Relaxed structures: Hf4ZrS10

Sheets with different numbers of layers were taken from layered Hf4ZrS10, stacked as in the bulk. Each sheet stands free in vacuum, and its atoms and in-plane lattice relaxed.

Hf4ZrS10 (C2/m), relaxed in PBE+D3(BJ) (GPAW):
{"group": "C2/m", "cell": {"a": 22.002, "b": 3.613, "c": 8.498, "beta": 105.9}, "sites": [["Hf", "4i", 0.1001, 0, 0.2993], ["Hf", "4i", 0.2, 0.5, 0.0997], ["S", "4i", 0.0163, 0.5, 0.2135], ["S", "4i", 0.0847, 0, 0.5845], ["S", "4i", 0.1161, 0, 0.014], ["S", "4i", 0.1841, 0.5, 0.3847], ["S", "4i", 0.216, 0.5, 0.8147], ["Zr", "2d", 0, 0.5, 0.5]]}

A sheet of Hf4ZrS10 (C2/m), 1 layer, relaxed in PBE+D3(BJ) (GPAW):
15
Lattice="15.7868 -0.0015 0 -0.4163 3.6028 0 0 0 15.9224" pbc="T T F"
S 4.174 0.482 6.504
S 10.384 1.2 6.506
S 0.819 1.92 6.499
S 7.066 2.642 6.51
S 13.287 3.361 6.501
Hf 6.24 0.721 7.968
Hf 12.462 1.44 7.959
Zr 2.909 2.162 7.961
Hf 9.143 2.882 7.964
Hf 15.364 3.601 7.954
S 2.06 0.238 9.419
S 8.318 0.961 9.421
S 14.538 1.68 9.412
S 4.999 2.403 9.423
S 11.22 3.122 9.417

A sheet of Hf4ZrS10 (C2/m), 2 layers, relaxed in PBE+D3(BJ) (GPAW):
30
Lattice="15.7611 -0.0015 0 -0.4156 3.597 0 0 0 21.6701" pbc="T T F"
S 4.166 0.481 6.486
S 10.37 1.198 6.487
S 0.819 1.917 6.483
S 7.057 2.638 6.489
S 13.267 3.355 6.484
Hf 6.23 0.72 7.947
Hf 12.443 1.438 7.943
Zr 2.906 2.158 7.949
Hf 9.129 2.877 7.946
Hf 15.341 3.595 7.939
S 2.059 0.238 9.404
S 8.305 0.96 9.402
S 14.516 1.677 9.396
S 4.995 2.4 9.404
S 11.202 3.117 9.4
S 4.143 0.479 12.268
S 10.389 1.2 12.266
S 0.83 1.918 12.27
S 7.038 2.636 12.266
S 13.278 3.357 12.274
Hf 0.004 0.001 13.727
Hf 6.217 0.718 13.723
Hf 12.452 1.439 13.731
Hf 2.903 2.158 13.724
Zr 9.126 2.877 13.721
S 2.078 0.24 15.183
S 8.282 0.957 15.184
S 14.527 1.678 15.186
S 4.975 2.397 15.181
S 11.213 3.118 15.188
